Relaxed structures from a DFT study of interstitial P in Pb2ZrTiO6 (R3m)

They can include metastable forms and reference structures, such as a clean host or a free molecule. Learned potentials proposed many of the starting structures, and made any amorphous part.

A periodic cell (O36PPb12Ti6Zr6, charge -3), relaxed in r2SCAN:
61
Lattice="5.7339 -6.621 -4.7477 -2.867 8.2762 -4.7477 5.7339 6.621 4.7477" pbc="T T T"
O 4.208 2.48 -7.344
O 1.507 2.738 -7.324
Ti 2.851 1.682 -6.167
O 7.156 5.596 -5.515
O 4.174 5.581 -5.364
O 5.711 -1.623 -5.227
O 1.347 5.849 -5.184
O 4.107 0.77 -5.129
O 2.696 3.212 -4.971
Pb 0.202 3.208 -4.852
Pb 5.931 3.37 -4.916
P 5.439 8.015 -4.933
Zr 5.707 0.047 -3.855
Zr 2.931 4.995 -3.878
Zr 8.619 4.988 -3.878
O 7.376 -0.76 -2.986
O 0.136 1.915 -2.909
O 6.953 4.245 -2.919
O 2.755 6.861 -2.867
O 1.536 -0.653 -2.828
O 1.256 4.347 -2.759
O 8.338 6.756 -2.783
O 1.51 9.309 -2.756
O 5.786 1.797 -2.748
O 4.325 -0.784 -2.642
Pb 2.61 1.531 -2.562
O 4.283 4.253 -2.599
Pb 5.831 -3.218 -2.49
Pb 0.126 6.483 -2.469
Pb 5.85 6.536 -2.44
O 4.278 9.238 -2.418
Pb 8.472 1.641 -2.318
Ti 8.871 -1.717 -1.966
Ti -0.104 3.332 -1.507
Ti 5.675 3.317 -1.457
Ti 2.84 -1.631 -1.418
Ti 2.882 8.288 -1.429
O 1.393 2.514 -0.571
O 6.015 5.039 -0.571
O 1.243 7.549 -0.615
O 2.769 0.04 -0.47
O 7.007 7.561 -0.48
O 4.263 12.487 -0.46
O 10.059 2.512 -0.421
O 4.282 2.572 -0.446
O 7.111 2.65 -0.364
Pb 2.715 4.753 -0.406
O 4.072 7.335 -0.357
O 2.705 9.854 -0.314
Pb 5.598 -0.025 -0.145
Pb 11.212 0.114 -0.068
Pb 8.414 5.069 -0.089
Zr 2.777 1.585 0.887
Zr 5.528 6.53 0.934
Zr 8.588 1.829 1.102
O 4.345 4.802 1.25
O 2.447 3.345 1.81
O 8.507 3.654 1.943
O 4.267 10.808 2.064
Pb 5.773 3.138 2.193
O 4.376 6.599 2.637

A periodic cell (O36PPb12Ti6Zr6, charge -1), relaxed in r2SCAN:
61
Lattice="5.7339 -6.621 -4.7477 -2.867 8.2762 -4.7477 5.7339 6.621 4.7477" pbc="T T T"
O 4.198 2.681 -7.394
Ti 2.928 1.679 -6.194
P 4.59 5.018 -5.704
O 1.513 5.751 -5.41
O 7.417 5.991 -5.416
O 5.652 -1.651 -5.28
O 4.307 0.842 -5.251
O 2.521 3.036 -4.99
Pb 3.02 -1.639 -4.883
Pb 6.082 2.97 -4.894
Pb 0.024 3.367 -4.886
O 4.4 6.292 -4.626
Zr 5.848 -0.078 -3.868
Zr 2.841 4.909 -3.882
Zr 8.621 4.981 -3.919
O 4.192 8.954 -2.954
O 4.18 -0.833 -2.881
O 6.972 4.186 -2.893
O 1.137 4.262 -2.888
O 8.616 6.76 -2.906
O 5.647 1.696 -2.825
O 2.554 6.725 -2.834
O 7.185 9.045 -2.788
Pb 5.47 -3.294 -2.733
O 1.467 9.156 -2.743
O 7.183 -0.874 -2.639
Pb 3.142 1.661 -2.575
O 4.147 4.015 -2.639
Pb 8.833 1.728 -2.533
Pb 0.111 6.532 -2.514
Pb 5.923 6.649 -2.523
Ti 8.779 -1.492 -1.68
Ti 2.939 8.184 -1.566
Ti 2.817 -1.668 -1.496
Ti 0.047 3.299 -1.527
Ti 5.782 3.269 -1.52
O 4.384 7.425 -0.662
O 8.885 0.116 -0.61
O 4.394 2.308 -0.565
O 7.211 2.488 -0.601
O 1.47 2.55 -0.576
O 7.266 7.194 -0.56
O 10.079 2.506 -0.547
O 1.562 7.332 -0.459
O 2.88 9.89 -0.55
O 2.915 -0.09 -0.423
O 5.625 4.851 -0.445
O 4.49 12.308 -0.397
Pb 3.127 4.914 -0.308
Pb 5.637 -0.068 -0.151
Pb 11.376 -0.027 -0.08
Zr 2.849 1.649 0.841
Zr 8.561 1.646 0.833
Zr 5.864 6.622 0.838
O 3.283 3.514 1.57
O 4.16 5.946 1.749
O 5.7 8.4 1.846
O 8.559 3.388 1.882
O 4.228 10.669 1.983
O 7.165 5.705 2.052
Pb 5.633 3.186 2.158

A periodic cell (O36PPb12Ti6Zr6, charge +1), relaxed in r2SCAN:
61
Lattice="5.7339 -6.621 -4.7477 -2.867 8.2762 -4.7477 5.7339 6.621 4.7477" pbc="T T T"
O 4.328 2.32 -7.433
Ti 2.936 1.61 -6.26
O 2.715 3.33 -5.294
O 7.216 5.865 -5.319
O 5.62 -1.717 -5.165
O 1.289 5.95 -5.242
Pb 3.112 -1.789 -5.073
O 4.101 0.773 -5.088
Pb 0.241 3.228 -5.083
O 4.492 5.732 -5.111
Pb 5.848 3.299 -4.944
Zr 5.851 0.052 -4.014
Zr 2.969 4.939 -3.877
Zr 8.605 4.927 -3.876
Pb 5.811 -3.702 -3.01
O 7.314 -0.819 -2.853
O 5.73 1.755 -2.87
O 1.226 4.249 -2.885
O 6.882 4.255 -2.921
O 1.523 9.048 -2.896
O 7.237 9.103 -2.879
O 2.973 -3.179 -2.821
O 2.813 6.719 -2.825
O 8.426 6.701 -2.802
O 4.188 3.966 -2.721
Pb 0.293 6.668 -2.695
O 4.249 -0.8 -2.619
Pb 5.888 6.62 -2.573
Pb 3.104 1.676 -2.549
Pb 8.812 1.679 -2.52
O 4.41 9.114 -2.422
Ti 2.502 -1.644 -1.573
Ti 0.091 3.321 -1.605
Ti 5.788 3.374 -1.553
Ti 8.543 -1.653 -1.521
P 5.194 -1.569 -1.514
Ti 2.951 8.296 -1.489
O 1.522 2.588 -0.618
O 7.298 2.734 -0.62
O 5.577 4.989 -0.571
O 1.303 7.469 -0.645
O 6.997 7.574 -0.593
O 2.68 -0.041 -0.53
O 8.699 0.002 -0.52
O 4.409 2.334 -0.541
O 10.087 2.476 -0.467
O 2.606 9.897 -0.455
O 4.225 12.343 -0.509
O 4.068 7.394 -0.328
Pb 11.2 -0.08 -0.174
Pb 2.997 4.976 -0.122
Pb 5.939 0.424 0.005
Zr 2.829 1.567 0.787
Zr 5.735 6.647 0.813
Zr 8.532 1.711 0.884
O 2.957 3.358 1.901
O 4.289 5.703 1.93
O 7.196 5.724 1.865
O 5.654 8.384 1.923
O 4.162 10.679 2.106
Pb 5.424 3.344 2.22

A periodic cell (O36PPb12Ti6Zr6, charge +3), relaxed in r2SCAN:
61
Lattice="5.7339 -6.621 -4.7477 -2.867 8.2762 -4.7477 5.7339 6.621 4.7477" pbc="T T T"
O 4.198 2.439 -7.603
Ti 2.978 1.69 -6.3
Ti 5.782 6.615 -5.749
O 2.754 3.343 -5.372
O 1.472 5.823 -5.384
O 5.673 -1.696 -5.238
O 4.291 0.947 -5.176
O 7.269 5.83 -5.144
O 4.403 5.793 -4.979
Pb 2.955 -1.652 -4.832
Pb 5.803 3.305 -4.796
Zr 2.783 4.914 -4.021
Zr 5.719 0.027 -3.947
Zr 8.709 5.005 -3.796
O 4.298 3.794 -3.011
O 2.58 6.826 -3.036
O 4.168 -0.809 -2.867
O 1.284 4.007 -2.889
O 5.834 1.661 -2.78
O 7.067 4.114 -2.838
O 4.133 9.146 -2.795
O 7.208 9.057 -2.812
O 7.263 -1.031 -2.74
O 8.529 6.679 -2.673
O 1.41 9.151 -2.748
Pb 5.441 -3.419 -2.608
Pb 3.038 1.729 -2.597
Pb 0.177 6.813 -2.584
Pb 8.78 1.817 -2.512
Pb 6.065 6.719 -2.457
Ti 2.85 -1.621 -1.498
Ti 5.836 3.249 -1.543
Ti 0.035 3.356 -1.476
Ti 2.852 8.381 -1.496
Pb 3.247 5.209 -1.188
O 5.602 4.956 -0.612
O 1.429 7.392 -0.57
O 4.213 7.406 -0.553
O 1.383 2.416 -0.523
O 10.076 2.437 -0.453
O 4.293 2.489 -0.548
O 7.182 2.565 -0.488
O 4.389 12.317 -0.485
O 2.899 -0.054 -0.427
O 8.613 0.028 -0.422
O 7.144 7.468 -0.447
O 2.846 9.912 -0.448
Pb 0.035 0.258 -0.172
Pb 5.674 -0.01 -0.103
Pb 5.728 9.82 -0.068
Zr 2.9 1.663 0.771
Zr 5.784 6.594 0.819
Zr 8.546 1.667 0.897
P 2.715 4.85 1.272
O 8.658 3.425 1.91
O 3.987 5.598 1.893
O 7.114 5.626 1.985
O 5.56 8.236 1.951
O 4.305 10.569 2.011
O 2.783 3.476 2.057
Pb 5.903 3.305 2.326

A periodic cell (O36PPb12Ti6Zr6, charge +5), relaxed in r2SCAN:
61
Lattice="5.7339 -6.621 -4.7477 -2.867 8.2762 -4.7477 5.7339 6.621 4.7477" pbc="T T T"
O 1.706 2.716 -7.796
O 3.969 2.708 -7.786
Ti 2.885 1.589 -6.261
O 5.855 -1.649 -5.298
O 4.283 0.933 -5.292
O 2.731 3.313 -5.264
O 1.445 5.848 -5.284
O 4.243 5.874 -5.277
O 7.174 5.854 -5.243
Pb 0.282 3.214 -4.98
O 4.583 -4.227 -4.936
Pb 5.935 3.256 -4.896
Pb 2.81 8.123 -4.808
Zr 5.682 0.012 -3.99
P 5.709 -4.798 -3.927
Zr 2.955 4.864 -3.862
Zr 8.671 4.91 -3.805
O 7.042 4.214 -2.87
O 8.535 6.761 -2.85
O 4.287 -0.879 -2.778
O 7.212 -0.871 -2.84
O 0.161 1.78 -2.816
O 5.856 1.776 -2.846
O 1.301 4.175 -2.829
O 2.744 6.705 -2.843
O 4.168 9.089 -2.759
O 4.41 4.151 -2.741
O 1.429 9.047 -2.744
Pb 2.839 1.364 -2.569
Pb 8.401 1.495 -2.576
Pb 5.879 6.411 -2.573
Pb 0.274 6.6 -2.57
Pb 2.885 11.392 -2.468
Pb 5.788 -2.771 -2.31
Ti -0.003 3.411 -1.688
Ti 2.863 -1.713 -1.557
Ti 8.658 -1.671 -1.528
Ti 5.696 3.297 -1.548
Ti 2.914 8.227 -1.454
O 7.307 2.598 -0.593
O 7.097 7.584 -0.62
O 2.854 0.027 -0.54
O 8.561 0.016 -0.539
O 4.312 2.547 -0.51
O 5.883 4.986 -0.531
O 4.222 7.399 -0.459
O 1.428 7.473 -0.504
O 2.774 9.937 -0.498
O 4.258 12.464 -0.526
O 1.123 2.384 -0.187
Pb 8.419 4.825 -0.149
Pb 2.834 4.995 -0.064
Zr 8.415 1.608 0.81
Zr 3.026 1.678 0.827
Zr 5.705 6.643 0.818
O 2.87 3.426 1.935
O 8.501 3.413 1.914
O 7.275 5.865 1.947
O 4.274 5.794 1.999
O 4.221 10.6 2.183
Pb 5.767 6.085 4.143

A periodic cell (O36PPb12Ti6Zr6, charge -2, atomic moments summing to 0.6 μB), relaxed in r2SCAN:
61
Lattice="5.7339 -6.621 -4.7477 -2.867 8.2762 -4.7477 5.7339 6.621 4.7477" pbc="T T T"
O 4.219 2.44 -7.364
O 1.52 2.754 -7.332
Ti 2.859 1.695 -6.17
O 7.165 5.547 -5.539
O 4.19 5.629 -5.343
O 5.707 -1.639 -5.219
O 1.363 5.856 -5.192
O 4.109 0.773 -5.133
O 2.717 3.223 -4.988
Pb 5.919 3.382 -4.929
P 5.549 7.959 -4.894
Pb 0.198 3.196 -4.845
Zr 5.707 0.045 -3.853
Zr 2.93 4.993 -3.873
Zr 8.62 5.006 -3.895
O 7.341 -0.763 -2.937
O 0.08 1.897 -2.902
O 6.963 4.242 -2.923
O 2.736 6.853 -2.87
O 1.497 -0.645 -2.794
O 5.793 1.812 -2.767
O 1.248 4.322 -2.767
O 8.333 6.756 -2.784
O 1.515 9.308 -2.752
O 4.309 -0.76 -2.639
Pb 2.608 1.529 -2.566
O 4.285 4.254 -2.589
Pb 5.806 -3.19 -2.478
Pb 8.469 1.795 -2.453
Pb 0.123 6.48 -2.469
O 4.29 9.191 -2.51
Pb 5.873 6.527 -2.382
Ti 8.831 -1.748 -1.957
Ti -0.11 3.326 -1.492
Ti 5.676 3.311 -1.466
Ti 2.85 -1.624 -1.409
Ti 2.878 8.274 -1.445
O 1.392 2.492 -0.58
O 6.002 5.05 -0.563
O 1.263 7.54 -0.609
O 2.829 0.045 -0.467
O 7 7.553 -0.475
O 10.047 2.473 -0.431
O 4.31 2.568 -0.429
O 7.163 2.63 -0.431
Pb 2.716 4.748 -0.406
O 4.083 7.328 -0.367
O 4.274 12.507 -0.445
O 2.753 9.838 -0.322
Pb 5.605 -0.017 -0.159
Pb 8.402 5.113 -0.092
Pb 11.267 0.11 -0.047
Zr 2.782 1.582 0.892
Zr 5.488 6.538 0.989
Zr 8.601 1.867 1.103
O 4.34 4.807 1.285
O 2.421 3.334 1.808
O 8.516 3.665 1.945
O 4.236 10.777 2.071
Pb 5.761 3.13 2.186
O 4.225 6.622 2.695

A periodic cell (O36PPb12Ti6Zr6, atomic moments summing to 0.7 μB), relaxed in r2SCAN:
61
Lattice="5.7339 -6.621 -4.7477 -2.867 8.2762 -4.7477 5.7339 6.621 4.7477" pbc="T T T"
O 4.219 2.647 -7.403
Ti 2.931 1.68 -6.191
P 4.559 4.994 -5.757
O 1.513 5.739 -5.391
O 7.367 5.94 -5.411
O 5.677 -1.654 -5.263
O 4.286 0.823 -5.242
O 2.521 3.024 -4.968
Pb 2.999 -1.614 -4.891
Pb 6.119 2.957 -4.878
Pb 0.045 3.348 -4.891
O 4.434 6.227 -4.694
Zr 2.815 4.913 -3.868
Zr 8.639 4.989 -3.918
Zr 5.856 -0.106 -3.839
O 4.216 -0.858 -2.859
O 5.69 1.727 -2.884
O 6.964 4.203 -2.903
O 1.134 4.261 -2.882
O 8.567 6.769 -2.903
O 4.191 8.977 -2.906
Pb 5.335 -3.345 -2.786
O 2.585 6.713 -2.802
O 7.222 9.123 -2.799
O 1.489 9.155 -2.785
O 4.144 4.009 -2.655
O 7.214 -0.908 -2.641
Pb 3.136 1.694 -2.614
Pb 8.859 1.743 -2.537
Pb 0.103 6.56 -2.484
Pb 5.935 6.587 -2.511
Ti 8.808 -1.489 -1.667
Ti 2.958 8.191 -1.574
Ti 2.817 -1.662 -1.487
Ti 0.057 3.305 -1.52
Ti 5.779 3.277 -1.522
O 8.896 0.11 -0.587
O 4.426 2.279 -0.59
O 1.496 2.547 -0.59
O 7.224 2.511 -0.605
O 7.23 7.217 -0.585
O 4.34 7.432 -0.61
O 10.12 2.505 -0.497
O 5.617 4.869 -0.467
O 1.468 7.427 -0.475
O 2.82 9.888 -0.521
O 2.948 -0.099 -0.418
O 4.47 12.31 -0.42
Pb 3.125 4.932 -0.291
Pb 5.546 -0.042 -0.145
Pb 11.364 0.011 -0.056
Zr 8.523 1.62 0.815
Zr 2.834 1.658 0.838
Zr 5.868 6.628 0.853
O 3.311 3.514 1.547
O 4.187 5.943 1.778
O 8.639 3.382 1.87
O 5.705 8.404 1.857
O 7.209 5.702 2.018
O 4.218 10.67 2.011
Pb 5.62 3.172 2.162

A periodic cell (O36PPb12Ti6Zr6, charge +2, atomic moments summing to 0.7 μB), relaxed in r2SCAN:
61
Lattice="5.7339 -6.621 -4.7477 -2.867 8.2762 -4.7477 5.7339 6.621 4.7477" pbc="T T T"
O 4.281 2.397 -7.439
Ti 2.923 1.612 -6.24
O 1.364 5.898 -5.301
O 7.22 5.87 -5.319
O 5.62 -1.693 -5.185
O 2.724 3.271 -5.2
Pb 3.151 -1.731 -5.13
O 4.108 0.735 -5.104
O 4.502 5.694 -5.112
Pb 0.256 3.212 -5.042
Pb 5.851 3.331 -4.964
Zr 5.877 0.064 -4.022
Zr 2.985 4.944 -3.864
Zr 8.609 4.915 -3.873
Pb 5.835 -3.781 -3.106
O 5.653 1.742 -2.86
O 1.212 4.249 -2.901
O 6.909 4.209 -2.89
O 7.31 -0.809 -2.847
O 2.753 6.721 -2.844
O 8.417 6.708 -2.806
O 1.5 9.103 -2.848
O 7.245 9.134 -2.83
O 4.198 3.994 -2.681
Pb 0.283 6.661 -2.693
O 4.293 9.096 -2.672
O 4.307 -0.866 -2.623
Pb 3.139 1.698 -2.594
Pb 5.874 6.627 -2.555
Pb 8.79 1.622 -2.493
P 5.233 -1.653 -1.573
Ti 2.508 -1.641 -1.573
Ti 0.079 3.333 -1.634
Ti 8.528 -1.648 -1.516
Ti 5.782 3.369 -1.538
Ti 2.936 8.3 -1.503
O 1.464 2.587 -0.566
O 7.208 2.565 -0.566
O 1.337 7.498 -0.632
O 7.016 7.557 -0.586
O 2.807 -0.059 -0.494
O 8.656 0 -0.498
O 4.365 2.411 -0.508
O 10.081 2.498 -0.455
O 5.626 4.974 -0.535
O 2.674 9.918 -0.482
O 4.243 12.404 -0.454
O 4.147 7.439 -0.426
Pb 11.201 -0.162 -0.183
Pb 3.007 4.917 -0.115
Pb 5.849 0.433 0.016
Zr 2.841 1.567 0.773
Zr 5.735 6.646 0.818
Zr 8.588 1.754 0.895
O 2.951 3.388 1.89
O 4.27 5.765 1.945
O 7.197 5.801 1.935
O 5.638 8.424 1.89
O 8.646 3.46 1.957
O 4.161 10.71 2.135
Pb 5.428 3.332 2.215

A periodic cell (O36PPb12Ti6Zr6, charge +4, atomic moments summing to 0.7 μB), relaxed in r2SCAN:
61
Lattice="5.7339 -6.621 -4.7477 -2.867 8.2762 -4.7477 5.7339 6.621 4.7477" pbc="T T T"
O 4.19 2.436 -7.571
O 1.416 2.756 -7.323
Ti 2.965 1.579 -6.345
P 1.236 4.001 -6.257
O 2.578 3.43 -5.459
O 1.415 5.458 -5.454
O 4.233 0.81 -5.25
O 7.151 5.691 -5.326
O 4.331 5.794 -5.285
O 5.726 -1.703 -5.191
Pb 3.065 -1.546 -4.925
Pb 5.903 3.436 -4.873
Zr 5.745 0.098 -3.861
Zr 2.927 4.994 -3.888
Zr 8.615 5.089 -3.886
Pb 6.207 -2.963 -2.87
O 4.284 3.937 -2.882
O 7.017 4.223 -2.863
O 2.704 6.705 -2.904
O 8.392 6.834 -2.876
O 4.252 -0.919 -2.832
O 7.274 -0.857 -2.83
O 5.894 1.781 -2.827
O 1.349 4.04 -2.811
O 1.483 9.047 -2.809
O 4.184 9.042 -2.844
O 3.151 -3.473 -2.591
Pb 8.546 1.779 -2.561
Pb 2.831 1.893 -2.51
Pb 0.196 6.644 -2.506
Pb 5.838 6.608 -2.451
Ti 2.811 -1.581 -1.552
Ti 8.667 -1.639 -1.49
Ti 5.704 3.335 -1.534
Ti 0.023 3.368 -1.486
Ti 2.849 8.289 -1.54
O 4.331 2.403 -0.567
O 5.604 4.965 -0.587
O 1.405 7.398 -0.587
O 4.31 12.361 -0.551
O 8.727 -0.045 -0.466
O 1.414 2.414 -0.515
O 10.085 2.425 -0.467
O 7.178 2.569 -0.525
O 4.23 7.406 -0.495
O 7.173 7.398 -0.536
O 2.955 -0.138 -0.449
O 2.8 9.866 -0.447
Pb 0.004 0.293 -0.307
Pb 5.654 0.061 -0.113
Pb 3.005 5.113 -0.127
Pb 5.244 9.636 0.149
Zr 8.474 1.609 0.698
Zr 2.889 1.635 0.865
Zr 5.813 6.566 0.851
O 2.834 3.391 1.886
O 7.269 5.525 1.871
O 4.297 5.642 1.92
O 5.739 8.228 2.036
O 4.259 10.733 2.064
Pb 5.691 3.382 2.268

A periodic cell (O36PPb12Ti6Zr6, charge +5), relaxed in r2SCAN:
61
Lattice="5.7339 -6.621 -4.7477 -2.867 8.2762 -4.7477 5.7339 6.621 4.7477" pbc="T T T"
O 3.037 0.14 -7.633
O 4.302 2.581 -7.351
Ti 2.782 1.685 -6.295
O 4.446 5.607 -5.357
O 1.5 5.795 -5.354
O 5.823 -1.613 -5.307
O 4.316 0.8 -5.272
O 7.287 5.912 -5.31
Pb 5.45 3.188 -5.176
O 2.892 3.166 -5.108
Zr 2.862 5.018 -4.003
Zr 5.716 0.031 -3.881
Zr 8.485 4.992 -3.855
O 4.262 -1.036 -2.912
O 4.269 8.991 -2.87
O 7.213 -0.935 -2.765
O 1.468 4.12 -2.775
O 2.921 6.652 -2.752
O 7.243 8.986 -2.836
O 1.53 9.088 -2.812
O 5.639 1.695 -2.694
Pb 2.692 1.908 -2.669
O 4.349 4.077 -2.737
Pb 5.619 -3.109 -2.621
O 7.128 4.131 -2.644
Pb -0.282 6.576 -2.574
Pb 5.526 6.86 -2.551
Pb 8.49 1.727 -2.476
Pb 3.313 11.505 -2.266
Ti 5.752 3.296 -1.732
Ti 2.897 -1.531 -1.555
Ti 8.545 -1.636 -1.535
Ti -0.067 3.303 -1.499
Ti 2.79 8.335 -1.547
Pb 2.425 5.225 -0.78
O 8.77 -0.011 -0.642
O 7.215 7.265 -0.577
O 4.355 7.476 -0.558
O 3.024 9.997 -0.558
O 3.035 0.043 -0.543
O 7.123 2.363 -0.549
O 1.433 2.525 -0.523
O 10.025 2.564 -0.511
O 4.398 12.417 -0.509
O 1.524 7.476 -0.431
O 4.336 2.795 -0.187
O 5.499 4.76 -0.188
Pb 5.698 0.173 -0.081
Pb 8.57 5.092 -0.108
Pb 5.65 10.121 -0.094
Zr 2.719 1.548 0.792
Zr 8.602 1.692 0.813
P 4.4 4.085 0.792
Zr 5.776 6.798 0.801
O 3.206 3.476 1.713
O 4.294 5.459 1.663
O 7.263 5.787 1.94
O 4.415 10.797 1.898
O 8.498 3.329 1.978
O 5.759 8.405 1.953
Pb 5.537 6.466 4.563

A periodic cell (O36PPb12Ti6Zr6, charge +1), relaxed in r2SCAN:
61
Lattice="5.7339 -6.621 -4.7477 -2.867 8.2762 -4.7477 5.7339 6.621 4.7477" pbc="T T T"
O 4.303 2.323 -7.633
O 1.596 2.57 -7.617
Ti 2.913 1.662 -6.293
O 3.019 3.356 -5.365
O 1.348 5.61 -5.353
O 7.12 5.666 -5.335
O 4.206 0.769 -5.237
O 4.268 5.934 -5.234
O 5.556 -1.742 -5.059
Pb 5.682 3.386 -4.836
Pb 3.319 8.257 -4.744
Zr 5.875 0.045 -3.966
Zr 2.814 5.031 -3.914
Zr 8.534 4.988 -3.872
O 5.692 1.783 -2.855
Pb 2.586 2.035 -2.908
O 2.773 6.785 -2.881
O 7.294 -0.753 -2.78
O 4.263 4.111 -2.788
O 6.992 4.162 -2.845
O 8.448 6.725 -2.844
O 1.53 9.166 -2.836
O 1.234 4.298 -2.732
O 4.263 -0.757 -2.629
Pb 0.16 6.823 -2.619
Pb 5.681 -3.343 -2.484
Pb 8.707 1.79 -2.513
Pb 5.845 6.571 -2.454
O 4.365 9.217 -2.478
Ti 2.69 -1.962 -1.579
Ti 8.616 -1.642 -1.544
P 4.059 0.376 -1.477
Ti 5.728 3.306 -1.512
Ti -0.03 3.409 -1.462
Ti 2.925 8.331 -1.469
O 1.429 2.44 -0.604
O 7.191 2.527 -0.555
O 5.795 5.061 -0.619
O 1.369 7.418 -0.623
O 7.137 7.535 -0.56
O 4.281 12.19 -0.554
O 2.918 -0.271 -0.477
O 8.867 -0.037 -0.548
O 10.072 2.407 -0.534
O 4.193 7.354 -0.464
O 4.367 2.81 -0.276
O 2.79 9.804 -0.336
Pb 3.035 5.016 -0.2
Pb 8.645 5.038 -0.224
Pb 5.594 9.881 -0.095
Zr 8.594 1.624 0.852
Zr 2.826 1.753 0.854
Zr 5.776 6.588 0.881
O 8.736 3.46 1.749
O 4.29 5.558 1.835
O 7.289 5.723 1.924
O 5.66 8.352 1.899
O 2.727 3.361 1.976
O 4.239 10.673 2.017
Pb 5.495 3.231 2.149
Pb 5.643 6.789 4.606

A periodic cell (O36PPb12Ti6Zr6, charge +1), relaxed in r2SCAN:
61
Lattice="5.7339 -6.621 -4.7477 -2.867 8.2762 -4.7477 5.7339 6.621 4.7477" pbc="T T T"
O 4.245 2.378 -7.514
Ti 2.877 1.587 -6.262
O 2.727 3.316 -5.362
O 7.336 5.964 -5.354
O 5.622 -1.715 -5.192
O 4.153 0.827 -5.109
O 1.021 5.686 -4.973
O 4.727 5.663 -5.033
Pb 0.163 3.37 -4.942
Pb 5.734 3.391 -4.934
Zr 5.742 0.111 -4.075
Zr 2.912 5.124 -4.135
Zr 8.632 4.932 -3.874
Pb 5.643 -3.801 -3.009
O 3.045 -3.228 -2.881
O 1.377 4.03 -2.859
O 4.182 4.012 -2.887
O 6.924 4.259 -2.921
O 8.545 6.705 -2.852
O 7.178 8.985 -2.899
O 5.701 1.758 -2.815
Pb 0.258 6.747 -2.79
O 2.787 6.698 -2.803
O 1.405 8.997 -2.841
O 4.233 9.151 -2.693
O 6.929 -0.983 -2.553
Pb 8.893 1.591 -2.57
Pb 2.942 1.98 -2.614
Pb 5.818 6.628 -2.565
O 4.447 -0.929 -2.507
P 5.693 -1.56 -1.639
Ti 0.065 3.385 -1.594
Ti 5.753 3.351 -1.631
Ti 2.705 -1.656 -1.466
Ti 8.729 -1.688 -1.509
Ti 2.916 8.296 -1.49
O 8.606 0.027 -0.586
O 1.4 2.478 -0.566
O 4.238 2.522 -0.57
O 9.976 2.513 -0.586
O 5.518 5.021 -0.624
O 7.102 7.454 -0.579
O 2.655 9.956 -0.552
O 4.183 12.333 -0.626
O 7.152 2.724 -0.527
O 1.455 7.41 -0.478
O 4.211 7.466 -0.481
O 2.747 -0.108 -0.421
Pb 3.105 5.035 -0.352
Pb 8.708 4.747 -0.186
Pb 5.715 0.501 -0.002
Zr 8.56 1.627 0.803
Zr 2.799 1.712 0.822
Zr 5.815 6.62 0.83
O 4.094 5.839 1.804
O 7.264 5.661 1.872
O 5.631 8.308 1.93
O 4.34 10.687 1.913
O 2.934 3.388 1.969
Pb 5.686 3.275 2.258
Pb 5.704 6.549 4.617

A periodic cell (O36PPb12Ti6Zr6, charge -1), relaxed in r2SCAN:
61
Lattice="5.7339 -6.621 -4.7477 -2.867 8.2762 -4.7477 5.7339 6.621 4.7477" pbc="T T T"
O 4.292 2.531 -7.525
O 1.572 2.717 -7.364
Ti 2.889 1.674 -6.203
P 1.214 4.945 -5.747
O 4.245 5.853 -5.373
O 5.901 -1.647 -5.259
O 4.328 0.681 -5.316
O 7.023 5.725 -5.113
O 3.282 3.064 -4.991
Pb 5.704 3.256 -4.897
O 1.294 6.296 -4.741
Zr 5.671 -0.038 -3.896
Zr 2.941 4.911 -3.888
Zr 8.597 4.969 -3.903
O 1.619 -0.697 -2.951
O 5.824 1.799 -2.955
O 7.365 -0.729 -2.88
O -1.185 4.217 -2.872
O 4.617 4.258 -2.856
O 8.682 6.775 -2.897
O 1.589 8.977 -2.891
Pb 6.047 -3.332 -2.806
O 3.16 6.726 -2.842
O 4.32 -0.858 -2.675
O 0.125 1.683 -2.673
O 1.579 4.083 -2.689
O 7.29 4.092 -2.693
O 4.327 9.137 -2.74
Pb 2.678 1.698 -2.555
Pb 8.398 1.518 -2.516
Pb -0.11 6.525 -2.499
Pb 5.648 6.501 -2.507
Ti 2.783 -1.527 -1.653
Ti 8.692 -1.698 -1.5
Ti -0.003 3.283 -1.517
Ti 5.757 3.253 -1.524
Ti 2.837 8.194 -1.541
O 4.111 12.597 -0.658
O 2.617 0.125 -0.571
O 7.15 2.325 -0.63
O 4.342 2.508 -0.574
O 1.462 7.455 -0.567
O 8.603 -0.014 -0.477
O 1.491 2.593 -0.473
O 10.077 2.606 -0.475
O 5.898 4.906 -0.465
O 4.235 7.274 -0.493
O 7.208 7.486 -0.522
O 2.946 9.906 -0.528
Pb 8.419 4.923 -0.287
Pb 2.693 4.881 -0.215
Pb 0.177 -0.065 -0.139
Pb 5.913 -0.11 -0.114
Pb 5.441 9.592 -0.101
Zr 2.965 1.627 0.843
Zr 8.689 1.643 0.868
Zr 5.672 6.566 0.872
O 8.193 3.522 1.553
O 2.926 3.424 1.906
O 4.389 5.705 2.111
Pb 5.886 3.186 2.193
